Relaxed structures: Lu2Ti2O7

A uniaxial stress strained Lu2Ti2O7 along [001]. Positive strain is tensile. The atoms and the rest of the lattice relaxed, so that the only stress is the imposed one.

Lu2Ti2O7 (Fd-3m), relaxed in r2SCAN+rVV10+SOC:
{"group": "Fd-3m", "origin": 2, "cell": {"a": 9.972}, "sites": [["Lu", "16c", 0, 0, 0], ["O", "8a", 0.125, 0.125, 0.125], ["O", "48f", 0.0824, 0.375, 0.875], ["Ti", "16d", 0, 0, 0.5]]}

Lu2Ti2O7 (Fd-3m), -1% uniaxial strain along [001], relaxed in r2SCAN:
{"group": "I4_1/amd", "origin": 2, "cell": {"a": 7.088, "c": 9.899}, "sites": [["Lu", "8c", 0, 0, 0], ["O", "4a", 0, 0.25, 0.875], ["O", "8e", 0, 0.25, 0.1679], ["O", "16g", 0.2073, 0.0427, 0.375], ["Ti", "8d", 0, 0, 0.5]]}

Lu2Ti2O7 (Fd-3m), -1% uniaxial strain along [001], relaxed in PBEsol:
{"group": "I4_1/amd", "origin": 2, "cell": {"a": 7.063, "c": 9.864}, "sites": [["Lu", "8c", 0, 0, 0], ["O", "4a", 0, 0.25, 0.875], ["O", "8e", 0, 0.25, 0.1675], ["O", "16g", 0.2079, 0.0421, 0.375], ["Ti", "8d", 0, 0, 0.5]]}

Lu2Ti2O7 (Fd-3m), -1% uniaxial strain along [001], relaxed in r2SCAN+rVV10+SOC:
{"group": "I4_1/amd", "origin": 2, "cell": {"a": 7.069, "c": 9.872}, "sites": [["Lu", "8c", 0, 0, 0], ["O", "4a", 0, 0.25, 0.875], ["O", "8e", 0, 0.25, 0.1676], ["O", "16g", 0.2077, 0.0423, 0.375], ["Ti", "8d", 0, 0, 0.5]]}

Lu2Ti2O7 (Fd-3m), -0.5% uniaxial strain along [001], relaxed in r2SCAN:
{"group": "I4_1/amd", "origin": 2, "cell": {"a": 7.079, "c": 9.949}, "sites": [["Lu", "8c", 0, 0, 0], ["O", "4a", 0, 0.25, 0.875], ["O", "8e", 0, 0.25, 0.1679], ["O", "16g", 0.2072, 0.0428, 0.375], ["Ti", "8d", 0, 0, 0.5]]}

Lu2Ti2O7 (Fd-3m), -0.5% uniaxial strain along [001], relaxed in PBEsol:
{"group": "I4_1/amd", "origin": 2, "cell": {"a": 7.054, "c": 9.914}, "sites": [["Lu", "8c", 0, 0, 0], ["O", "4a", 0, 0.25, 0.875], ["O", "8e", 0, 0.25, 0.1674], ["O", "16g", 0.2077, 0.0423, 0.375], ["Ti", "8d", 0, 0, 0.5]]}

Lu2Ti2O7 (Fd-3m), -0.5% uniaxial strain along [001], relaxed in r2SCAN+rVV10+SOC:
{"group": "I4_1/amd", "origin": 2, "cell": {"a": 7.06, "c": 9.922}, "sites": [["Lu", "8c", 0, 0, 0], ["O", "4a", 0, 0.25, 0.875], ["O", "8e", 0, 0.25, 0.1676], ["O", "16g", 0.2075, 0.0425, 0.375], ["Ti", "8d", 0, 0, 0.5]]}

Lu2Ti2O7 (Fd-3m), +0.5% uniaxial strain along [001], relaxed in r2SCAN:
{"group": "I4_1/amd", "origin": 2, "cell": {"a": 7.062, "c": 10.049}, "sites": [["Lu", "8c", 0, 0, 0], ["O", "4a", 0, 0.25, 0.875], ["O", "8e", 0, 0.25, 0.1679], ["O", "16g", 0.207, 0.043, 0.375], ["Ti", "8d", 0, 0, 0.5]]}

Lu2Ti2O7 (Fd-3m), +0.5% uniaxial strain along [001], relaxed in PBEsol:
{"group": "I4_1/amd", "origin": 2, "cell": {"a": 7.036, "c": 10.013}, "sites": [["Lu", "8c", 0, 0, 0], ["O", "4a", 0, 0.25, 0.875], ["O", "8e", 0, 0.25, 0.1674], ["O", "16g", 0.2075, 0.0425, 0.375], ["Ti", "8d", 0, 0, 0.5]]}

Lu2Ti2O7 (Fd-3m), +0.5% uniaxial strain along [001], relaxed in r2SCAN+rVV10+SOC:
{"group": "I4_1/amd", "origin": 2, "cell": {"a": 7.042, "c": 10.022}, "sites": [["Lu", "8c", 0, 0, 0], ["O", "4a", 0, 0.25, 0.875], ["O", "8e", 0, 0.25, 0.1676], ["O", "16g", 0.2073, 0.0427, 0.375], ["Ti", "8d", 0, 0, 0.5]]}

Lu2Ti2O7 (Fd-3m), +1% uniaxial strain along [001], relaxed in r2SCAN:
{"group": "I4_1/amd", "origin": 2, "cell": {"a": 7.053, "c": 10.099}, "sites": [["Lu", "8c", 0, 0, 0], ["O", "4a", 0, 0.25, 0.875], ["O", "8e", 0, 0.25, 0.1679], ["O", "16g", 0.2069, 0.0431, 0.375], ["Ti", "8d", 0, 0, 0.5]]}

Lu2Ti2O7 (Fd-3m), +1% uniaxial strain along [001], relaxed in PBEsol:
{"group": "I4_1/amd", "origin": 2, "cell": {"a": 7.027, "c": 10.063}, "sites": [["Lu", "8c", 0, 0, 0], ["O", "4a", 0, 0.25, 0.875], ["O", "8e", 0, 0.25, 0.1674], ["O", "16g", 0.2074, 0.0426, 0.375], ["Ti", "8d", 0, 0, 0.5]]}

Lu2Ti2O7 (Fd-3m), +1% uniaxial strain along [001], relaxed in r2SCAN+rVV10+SOC:
{"group": "I4_1/amd", "origin": 2, "cell": {"a": 7.034, "c": 10.072}, "sites": [["Lu", "8c", 0, 0, 0], ["O", "4a", 0, 0.25, 0.875], ["O", "8e", 0, 0.25, 0.1676], ["O", "16g", 0.2072, 0.0428, 0.375], ["Ti", "8d", 0, 0, 0.5]]}

Lu2Ti2O7 (Fd-3m), +1% uniaxial strain along [001], other dimensions held, relaxed in r2SCAN:
{"group": "I4_1/amd", "origin": 2, "cell": {"a": 7.071, "c": 10.099}, "sites": [["Lu", "8c", 0, 0, 0], ["O", "4a", 0, 0.25, 0.875], ["O", "8e", 0, 0.25, 0.1681], ["O", "16g", 0.2068, 0.0432, 0.375], ["Ti", "8d", 0, 0, 0.5]]}

Lu2Ti2O7 (Fd-3m), +1% uniaxial strain along [001], other dimensions held, relaxed in PBEsol:
{"group": "I4_1/amd", "origin": 2, "cell": {"a": 7.045, "c": 10.063}, "sites": [["Lu", "8c", 0, 0, 0], ["O", "4a", 0, 0.25, 0.875], ["O", "8e", 0, 0.25, 0.1675], ["O", "16g", 0.2073, 0.0427, 0.375], ["Ti", "8d", 0, 0, 0.5]]}

Lu2Ti2O7 (Fd-3m), +1% uniaxial strain along [001], other dimensions held, relaxed in r2SCAN+rVV10+SOC:
{"group": "I4_1/amd", "origin": 2, "cell": {"a": 7.051, "c": 10.072}, "sites": [["Lu", "8c", 0, 0, 0], ["O", "4a", 0, 0.25, 0.875], ["O", "8e", 0, 0.25, 0.1677], ["O", "16g", 0.2071, 0.0429, 0.375], ["Ti", "8d", 0, 0, 0.5]]}
